Relaxed structures: SiO2

The amount of Na in SiO2 was varied, by putting it in place of one Si atom in cells of 54, 27 and 18 atoms. In each cell the atoms and the lattice relaxed.

SiO2 (P3221), relaxed in PBEsol+D3(BJ) (Quantum ESPRESSO):
{"group": "P3_221", "cell": {"a": 4.873, "c": 5.383}, "sites": [["O", "6c", 0.1304, 0.7214, 0.5572], ["Si", "3a", 0, 0.4634, "1/3"]]}

SiO2 (P3221), relaxed in r2SCAN+D3(BJ)-ATM (our DFT code):
{"group": "P3_221", "cell": {"a": 4.887, "c": 5.39}, "sites": [["O", "6c", 0.1378, 0.7262, 0.5526], ["Si", "3a", 0, 0.4661, "1/3"]]}

SiO2 (P3221), relaxed in LC-ωPBE (our DFT code):
{"group": "P3_221", "cell": {"a": 4.963, "c": 5.451}, "sites": [["O", "6c", 0.1552, 0.7393, 0.5416], ["Si", "3a", 0, 0.4738, "1/3"]]}

Na substituting for Si in SiO2 (P3221), 5.56% Na, spin-polarized, relaxed in r2SCAN (our DFT code) (doubtful: the cell's symmetry or starting geometry may have kept it from a lower structure):
54
Lattice="0 8.7191 -0.0192 -7.3382 4.3596 -0.0096 0 -0.024 11.0244" pbc="T T T"
Si -3.544 2.28 0.003
O -6.912 10.976 0.34
O -4.621 7.158 0.537
O -2.113 2.568 0.696
O -7.008 6.206 1.201
O -2.055 6.472 1.185
O -4.538 10.525 1.18
Si -3.589 6.602 1.669
Si -6.07 10.596 1.664
Si -1.129 2.065 1.883
O -4.051 5.088 1.95
O -6.498 9.24 2.438
O -1.69 9.424 2.529
O -6.441 11.731 2.771
O -3.572 7.612 2.94
O -1.039 3.194 3.046
Na -5.003 4.352 3.665
Si -0.108 4.352 3.665
Si -2.614 8.711 3.656
O -1.039 5.509 4.285
O -3.572 9.81 4.371
O -6.441 5.691 4.54
O -1.69 7.998 4.783
O -6.498 8.182 4.873
O -4.051 3.615 5.38
Si -1.129 6.638 5.448
Si -6.07 6.826 5.647
Si -3.589 10.821 5.642
O -2.055 2.231 6.146
O -4.538 6.898 6.131
O -7.008 11.216 6.11
O -2.113 6.135 6.634
O -4.621 10.264 6.774
O -6.912 6.446 6.971
Si -3.544 6.423 7.328
Si -6.067 10.745 7.35
Si -1.121 2.062 7.436
O -4.068 5.112 8.097
O -1.5 9.387 8.101
O -6.713 9.466 8.097
O -3.42 7.617 8.419
O -5.912 11.979 8.382
O -1.305 3.284 8.467
Si -4.986 4.34 9.177
Si -0.312 4.34 9.177
Si -2.493 8.699 9.168
O -1.305 5.396 9.888
O -3.42 9.781 9.917
O -5.912 5.419 9.953
O -6.713 7.933 10.239
O -1.5 8.011 10.234
O -4.068 3.567 10.258
Si -1.121 6.617 10.918
Si -6.067 6.653 10.986

Na substituting for Si in SiO2 (P3221), 5.56% Na, spin-polarized, relaxed in PBEsol (our DFT code) (doubtful: the cell's symmetry or starting geometry may have kept it from a lower structure):
54
Lattice="0 8.8052 0.0027 -7.3885 4.4026 0.0014 0 0.0035 11.0422" pbc="T T T"
Si -3.57 2.283 0.014
O -6.957 11.063 0.359
O -4.662 7.2 0.562
O -2.14 2.602 0.713
O -7.07 6.27 1.22
O -2.072 6.546 1.206
O -4.576 10.61 1.206
Si -3.611 6.677 1.703
Si -6.116 10.699 1.706
Si -1.141 2.105 1.901
O -4.062 5.163 2.021
O -6.54 9.309 2.451
O -1.693 9.538 2.566
O -6.5 11.822 2.799
O -3.592 7.721 2.952
O -1.05 3.242 3.064
Na -5.137 4.404 3.682
Si -0.106 4.404 3.682
Si -2.621 8.806 3.683
O -1.05 5.566 4.3
O -3.592 9.892 4.415
O -6.5 5.791 4.568
O -1.693 8.074 4.801
O -6.54 8.304 4.916
O -4.062 3.645 5.344
Si -1.141 6.703 5.463
Si -6.116 6.914 5.661
Si -3.611 10.935 5.664
O -7.07 11.342 6.147
O -2.072 2.262 6.159
O -4.576 7.003 6.161
O -2.14 6.205 6.651
O -4.662 10.413 6.805
O -6.957 6.55 7.008
Si -3.57 6.524 7.35
Si -6.115 10.894 7.388
Si -1.125 2.124 7.455
O -4.091 5.212 8.14
O -1.488 9.534 8.163
O -6.743 9.613 8.161
O -3.425 7.739 8.428
O -5.95 12.15 8.402
O -1.313 3.374 8.462
Si -5.013 4.406 9.203
Si -0.302 4.406 9.203
Si -2.492 8.808 9.205
O -1.313 5.437 9.944
O -5.95 5.467 10.007
O -3.425 9.877 9.981
O -6.743 8.003 10.248
O -1.488 8.083 10.246
O -4.091 3.599 10.267
Si -6.115 6.722 11.021
Si -1.125 6.687 10.952

Na substituting for Si in SiO2 (P3221), 5.56% Na, spin-polarized, relaxed in r2SCAN+D3(BJ)-ATM (our DFT code) (doubtful: the cell's symmetry or starting geometry may have kept it from a lower structure):
54
Lattice="0 8.6591 -0.0219 -7.2854 4.3295 -0.0109 0 -0.0273 10.9758" pbc="T T T"
Si -3.517 2.279 0.002
O -6.839 10.916 0.318
O -4.555 7.108 0.517
O -2.071 2.549 0.666
O -6.927 6.161 1.217
O -2.01 6.408 1.201
O -4.484 10.452 1.194
Si -3.551 6.535 1.664
Si -6.023 10.524 1.655
Si -1.115 2.039 1.871
O -4.014 5.018 1.92
O -6.46 9.163 2.413
O -1.685 9.333 2.492
O -6.412 11.651 2.763
O -3.561 7.532 2.945
O -1.056 3.158 3.043
Na -4.962 4.32 3.648
Si -0.122 4.32 3.648
Si -2.608 8.65 3.637
O -1.056 5.483 4.252
O -3.561 9.768 4.328
O -6.412 5.648 4.511
O -1.685 7.967 4.781
O -6.46 8.137 4.86
O -4.014 3.623 5.375
Si -1.115 6.602 5.424
Si -3.551 2.106 5.632
Si -6.023 6.776 5.619
O -2.01 2.233 6.094
O -4.484 6.848 6.079
O -6.927 11.139 6.056
O -2.071 6.092 6.629
O -4.555 10.192 6.757
O -6.839 6.384 6.955
Si -3.517 6.362 7.293
Si -6.014 10.653 7.31
Si -1.106 2.027 7.402
O -4.049 5.041 8.034
O -1.509 9.282 8.029
O -6.667 9.36 8.025
O -3.429 7.536 8.408
O -5.896 11.869 8.367
O -1.306 3.225 8.458
Si -4.97 4.307 9.136
Si -0.318 4.307 9.136
Si -2.5 8.636 9.125
O -1.306 5.389 9.813
O -3.429 9.736 9.842
O -5.896 5.404 9.882
O -4.049 3.572 10.237
O -6.667 7.913 10.224
O -1.509 7.991 10.221
Si -6.014 6.619 10.939
Si -1.106 6.586 10.869

Na substituting for Si in SiO2 (P3221), 5.56% Na, spin-polarized, relaxed in LC-ωPBE (our DFT code) (doubtful: the cell's symmetry or starting geometry may have kept it from a lower structure):
54
Lattice="0 8.8002 0.0975 -7.3837 4.4001 0.0487 0 0.1231 10.9169" pbc="T T T"
Si -3.574 2.271 0.038
Si -6.044 6.673 0.09
O -6.954 11.082 0.419
O -2.145 2.591 0.71
O -4.579 6.956 0.717
O -7.059 6.294 1.297
O -2.036 6.391 1.271
O -4.588 10.634 1.335
Si -6.137 10.638 1.721
Si -1.14 2.138 1.893
Si -3.529 6.524 1.904
O -3.988 5.099 2.466
O -6.563 9.317 2.519
O -1.653 9.558 2.633
O -6.683 11.774 2.796
O -3.503 7.726 3.002
O -1.048 3.262 3.059
Na -5.538 4.441 3.688
Si -0.155 4.441 3.688
Si -2.595 8.841 3.736
O -1.048 5.62 4.316
O -3.503 9.957 4.471
O -6.683 5.909 4.677
O -1.653 8.124 4.84
O -3.988 3.783 4.91
O -6.563 8.365 4.954
Si -3.529 2.358 5.471
Si -1.14 6.744 5.482
Si -6.137 7.044 5.752
O -2.036 2.491 6.104
O -4.588 7.048 6.138
O -7.059 11.388 6.175
O -2.145 6.291 6.666
O -4.579 10.726 6.756
O -6.954 6.601 7.054
Si -3.574 6.611 7.338
Si -1.143 2.248 7.405
Si -6.044 11.009 7.383
O -4.123 5.311 8.102
O -6.612 9.689 8.144
O -1.585 9.668 8.172
O -1.211 3.471 8.444
O -3.467 7.842 8.388
O -5.967 12.25 8.423
Si -5.052 4.503 9.146
Si -0.186 4.503 9.146
Si -2.558 8.903 9.195
O -1.211 5.534 9.848
O -5.967 5.556 9.967
O -3.467 9.964 10.002
O -4.123 3.694 10.19
O -6.612 8.116 10.245
O -1.585 8.137 10.217
Si -1.143 6.757 10.887

Na substituting for Si in SiO2 (P3221), 5.56% Na, spin-polarized, relaxed in HSE06 (our DFT code) (doubtful: the cell's symmetry or starting geometry may have kept it from a lower structure):
54
Lattice="0 8.747 -0.08 -7.4644 4.3735 -0.04 0 -0.1005 11.1993" pbc="T T T"
O -7.162 11.049 0.467
O -4.878 7.282 0.565
O -2.266 2.588 0.8
O -2.268 6.598 1.03
O -4.706 10.522 0.988
O -7.263 6.194 1.067
Si -3.768 6.699 1.596
Si -6.158 10.66 1.652
O -4.194 5.172 1.846
Si -1.192 2.069 1.894
O -6.573 9.343 2.488
O -1.735 9.487 2.565
O -6.242 11.837 2.797
O -3.641 7.656 2.902
O -0.987 3.219 3.02
Na -4.596 4.34 3.693
Si -0.048 4.34 3.693
Si -2.665 8.714 3.653
O -0.987 5.461 4.366
O -3.641 9.771 4.404
O -6.242 5.59 4.509
O -1.735 7.94 4.742
O -6.573 8.084 4.818
O -4.194 3.508 5.54
Si -1.192 6.611 5.492
Si -6.158 6.767 5.654
Si -3.768 10.728 5.711
O -7.263 11.233 6.239
O -4.706 6.905 6.318
O -2.268 2.082 6.357
O -2.266 6.092 6.586
O -4.878 10.145 6.742
O -7.162 6.378 6.839
Si -3.613 6.421 7.413
Si -6.234 10.754 7.404
Si -1.173 2.027 7.512
O -4.092 5.142 8.264
O -1.411 9.43 8.259
O -6.861 9.542 8.265
O -3.35 7.638 8.443
O -5.923 12.01 8.368
O -1.289 3.32 8.457
Si -5.003 4.29 9.293
Si -0.314 4.29 9.293
Si -2.412 8.663 9.253
O -5.923 5.317 10.137
O -1.289 5.26 10.128
O -3.35 9.688 10.062
O -6.861 7.785 10.241
O -1.411 7.896 10.246
O -4.092 3.437 10.321
Si -6.234 6.572 11.102
Si -1.173 6.552 11.074
Si -3.613 2.158 11.172

Na substituting for Si in SiO2 (P3221), 11.1% Na, spin-polarized, relaxed in r2SCAN (our DFT code) (doubtful: the cells may differ in a second way, such as a distortion that only some of them made, so their differences needn't come from the stated change):
27
Lattice="2.3369 4.9824 4.8283 5.1781 -0.0005 -5.0533 -2.3343 4.9761 -4.8246" pbc="T T T"
Si 0.285 4.979 -6.453
O 4.173 6.895 -6.184
O 1.153 3.731 -5.931
O -0.548 5.611 -5.204
Si 3.962 7.945 -4.988
O 2.653 2.629 -4.16
O 5.179 2.016 -4.114
O 2.652 7.48 -4.146
O 5.24 8.039 -3.969
Si 1.335 7.949 -3.319
Si 3.905 2.368 -3.198
O 5.845 5.593 -3.113
O 4.135 3.73 -2.369
O 3.607 1.137 -2.205
O 1.105 6.892 -2.132
Si 5.01 4.977 -1.857
O -0.67 2.833 -1.757
Na 0.005 5.063 -1.701
O 0.778 2.864 -1.504
O 4.033 6.125 -1.291
O 6.036 4.493 -0.704
Si 3.735 7.346 -0.287
Si 1.231 2.116 -0.054
O 2.404 3.076 0.471
O 2.469 6.982 0.635
Si 1.227 7.071 1.613
O 3.927 4.494 2.053

Na substituting for Si in SiO2 (P3221), 11.1% Na, spin-polarized, relaxed in PBEsol (our DFT code) (doubtful: the cells may differ in a second way, such as a distortion that only some of them made, so their differences needn't come from the stated change):
27
Lattice="2.3358 5.0021 4.8466 5.1968 -0.0003 -5.0829 -2.3329 4.9958 -4.843" pbc="T T T"
Si 0.298 4.998 -6.484
O 4.191 6.925 -6.217
O 1.165 3.744 -5.952
O -0.538 5.635 -5.23
Si 3.976 7.976 -5.015
O 2.667 2.633 -4.181
O 2.664 7.502 -4.166
O 5.203 2.011 -4.138
O 5.257 8.079 -3.987
Si 1.342 7.982 -3.336
Si 3.925 2.371 -3.217
O 5.864 5.613 -3.13
O 4.148 3.743 -2.39
O 3.635 1.134 -2.216
O 1.102 6.923 -2.145
Si 5.024 4.996 -1.869
O -0.666 2.855 -1.765
Na -0.002 5.095 -1.72
O 0.778 2.886 -1.512
O 4.031 6.144 -1.306
O 6.05 4.516 -0.704
Si 3.74 7.369 -0.293
Si 1.236 2.128 -0.061
O 2.409 3.103 0.461
O 2.47 6.996 0.634
Si 1.227 7.098 1.623
O 3.934 4.518 2.049

Na substituting for Si in SiO2 (P3221), 11.1% Na, spin-polarized, relaxed in r2SCAN+D3(BJ)-ATM (our DFT code) (doubtful: the cells may differ in a second way, such as a distortion that only some of them made, so their differences needn't come from the stated change):
27
Lattice="2.3357 4.9735 4.8074 5.1706 -0.0006 -5.029 -2.3335 4.9677 -4.804" pbc="T T T"
Si 0.28 4.97 -6.422
O 4.167 6.887 -6.165
O 1.155 3.725 -5.914
O -0.55 5.592 -5.167
Si 3.956 7.934 -4.967
O 5.171 2.013 -4.09
O 2.648 2.629 -4.14
O 2.648 7.466 -4.128
O 5.232 8.028 -3.948
Si 1.331 7.938 -3.303
Si 3.897 2.365 -3.178
O 5.837 5.574 -3.112
O 4.124 3.724 -2.348
O 3.6 1.139 -2.184
O 1.102 6.883 -2.113
Si 5.006 4.969 -1.85
O -0.672 2.821 -1.744
Na 0.007 5.049 -1.691
O 0.778 2.85 -1.503
O 4.029 6.119 -1.294
O 6.034 4.492 -0.697
Si 3.732 7.335 -0.289
Si 1.23 2.109 -0.051
O 2.401 3.073 0.467
O 2.466 6.969 0.629
Si 1.225 7.055 1.604
O 3.918 4.493 2.042

Na substituting for Si in SiO2 (P3221), 11.1% Na, spin-polarized, relaxed in HSE06 (our DFT code) (doubtful: the cells may differ in a second way, such as a distortion that only some of them made, so their differences needn't come from the stated change):
27
Lattice="2.338 4.9867 4.8615 5.1652 -0.0002 -5.081 -2.3358 4.9817 -4.8589" pbc="T T T"
Si 0.281 4.981 -6.507
O 4.19 6.899 -6.207
O 1.141 3.738 -5.958
O -0.559 5.63 -5.272
Si 3.952 7.944 -5.013
O 2.643 2.644 -4.184
O 2.642 7.473 -4.175
O 5.166 2.02 -4.143
O 5.222 8.043 -3.984
Si 1.327 7.947 -3.348
Si 3.894 2.375 -3.223
O 5.839 5.616 -3.095
O 4.133 3.737 -2.396
O 3.595 1.135 -2.24
O 1.077 6.894 -2.161
Si 4.998 4.981 -1.855
O -0.655 2.853 -1.779
Na 0.01 5.071 -1.7
O 0.759 2.877 -1.504
O 4.026 6.127 -1.271
O 6.015 4.477 -0.705
Si 3.728 7.358 -0.279
Si 1.226 2.122 -0.062
O 2.402 3.071 0.473
O 2.462 6.996 0.646
Si 1.228 7.087 1.634
O 3.934 4.477 2.069

Na substituting for Si in SiO2 (P3221), 16.7% Na, spin-polarized, relaxed in r2SCAN (our DFT code) (doubtful: the cell's symmetry or starting geometry may have kept it from a lower structure):
18
Lattice="4.8943 0 0 -2.4472 4.2273 -0.1064 0 -0.3081 12.5569" pbc="T T T"
O 2.796 2.558 0.249
O 0.338 1.898 0.862
Si -1.163 1.989 1.443
O 3.264 0.606 2.139
O -1.32 2.799 2.835
Na 2.576 -0.103 4.186
O 1.128 1.223 5.43
O 0.817 3.416 6.126
Si 1.285 2.033 6.822
O 2.785 2.124 7.403
O 0.349 1.464 8.016
Si 3.757 1.673 8.61
O 3.233 0.3 9.274
O -1.104 2.809 9.76
Si 2.289 -0.257 10.464
O 1.343 0.905 11.061
O 0.786 3.414 11.548
Si 1.31 2.041 12.212

Na substituting for Si in SiO2 (P3221), 16.7% Na, spin-polarized, relaxed in PBEsol (our DFT code) (doubtful: the cell's symmetry or starting geometry may have kept it from a lower structure):
18
Lattice="4.9309 0 0 -2.4655 4.2787 -0.0382 0 -0.1047 12.7383" pbc="T T T"
O 2.813 2.511 0.264
O 0.335 1.856 0.872
Si 3.767 1.992 1.478
O 3.3 0.649 2.259
O -1.277 2.886 2.826
Na 2.422 -0.035 4.246
O 1.188 1.323 5.628
O 0.834 3.56 6.195
Si 1.301 2.217 6.976
O 2.8 2.353 7.582
O 0.348 1.698 8.19
Si 3.786 1.907 8.788
O 3.27 0.52 9.448
O -1.106 3.052 9.939
Si 2.318 -0.087 10.615
O 1.36 1.052 11.253
O 0.805 3.584 11.745
Si 1.321 2.197 12.404

Na substituting for Si in SiO2 (P3221), 16.7% Na, spin-polarized, relaxed in PBEsol+D3(BJ) (Quantum ESPRESSO) (doubtful: the cell's symmetry or starting geometry may have kept it from a lower structure):
18
Lattice="4.8446 0 0 -2.4223 4.1592 -0.1092 0 -0.3147 12.4298" pbc="T T T"
O 2.821 2.546 0.223
O 0.389 1.841 0.908
Si 3.703 1.919 1.441
O 3.208 0.505 2.069
O -1.343 2.671 2.866
Na 2.54 -0.105 4.143
O 1.079 1.278 5.312
O 0.785 3.444 6.108
Si 1.281 2.031 6.736
O 2.811 2.109 7.269
O 0.399 1.403 7.955
Si 3.732 1.608 8.506
O 3.188 0.212 9.124
O -1.132 2.705 9.706
Si 2.241 -0.262 10.358
O 1.29 0.93 10.901
O 0.766 3.422 11.483
Si 1.31 2.027 12.101

Na substituting for Si in SiO2 (P3221), 16.7% Na, spin-polarized, relaxed in r2SCAN+D3(BJ)-ATM (our DFT code) (doubtful: the cell's symmetry or starting geometry may have kept it from a lower structure):
18
Lattice="4.8515 0 0 -2.4257 4.186 -0.1591 0 -0.4651 12.4237" pbc="T T T"
O 2.79 2.602 0.218
O 0.354 1.93 0.87
Si -1.157 2.012 1.424
O 3.22 0.613 2.083
O -1.345 2.794 2.829
Na 2.706 -0.155 4.141
O 1.081 1.082 5.295
O 0.794 3.263 6.041
Si 1.269 1.864 6.699
O 2.78 1.946 7.254
O 0.364 1.274 7.905
Si 3.723 1.486 8.48
O 3.189 0.117 9.139
O -1.121 2.617 9.636
Si 2.247 -0.388 10.353
O 1.305 0.794 10.911
O 0.763 3.294 11.408
Si 1.297 1.925 12.067
